Crystal record: YGaI2Cl2 (P-1)

This crystal was derived from YGaI4 (C2/m) by replacing 50% of the I by Cl in an ordered pattern.

Method
rVV10: plane-wave DFT (our DFT code), gave the structure
HSE06: hybrid DFT (our DFT code), at the rVV10 geometry

Computing times, on virtual CPUs of a shared AMD EPYC server
Method | k-points | One run
rVV10 (our DFT code) | 4×4×4 | 1.7 min on 1 CPU
r2SCAN+rVV10 (our DFT code) | 4×4×4 | 36 s on 2 CPUs
HSE06 (our DFT code) | 2×2×2 | 81 s on 1 CPU
DD-r2SCANH (our DFT code) | 2×2×2 | 63 s on 2 CPUs
One run is the wall time to compute the 12-atom cell from scratch, at fixed geometry with those k-points, plus any analysis of its bands, orbitals and charges, which differs between methods. One run of DD-r2SCANH (our DFT code) leaves out the run for its permittivity.

Spin-orbit coupling is left out of the properties listed below, though the crystal holds I. The formation energy's elemental references include the I2 molecule. The geometry comes from the rVV10 functional, which tends to make lattice constants too large, by up to about 3%.

Structure
data_YGaI2Cl2
_symmetry_space_group_name_H-M 'P-1'
_symmetry_Int_Tables_number 2
_cell_length_a 7.767
_cell_length_b 7.981
_cell_length_c 8.423
_cell_angle_alpha 98.92
_cell_angle_beta 113.28
_cell_angle_gamma 110.6
loop_
_atom_site_label
_atom_site_fract_x
_atom_site_fract_y
_atom_site_fract_z
Ga1 0.5 0.5 0.5
Ga2 0.5 0.5 0
Y1 0 0 0
Y2 0 0 0.5
I1 0.4718 0.1816 0.6909
Cl1 0.4066 0.2045 0.1756
Cl2 0.0065 0.2178 0.782
I2 0.0224 0.7181 0.7159

Stability
At 0 K, rVV10 finds no imaginary vibration at the zone centre. Its rVV10 energy of mixing from YGaI4 and YGaCl4 in the C2/m structure is +11 meV/atom.

Properties
Band gap (eV): rVV10 gives 1.70, HSE06 gives 2.56
Formation energy (eV/atom): rVV10 gives −1.683
Volume per atom (Å³): rVV10 gives 35.16
Bulk modulus (GPa): rVV10 gives 15

In rVV10 the gap is direct in this ordered cell; the valence edge is mainly I p and Ga s; the conduction edge is mainly Y d. BEEF-vdW in the program VASP disagrees on the volume per atom, giving 39.18 Å³. The hybrid DD-r2SCANH in our DFT code disagrees on the band gap, giving 3.44 eV.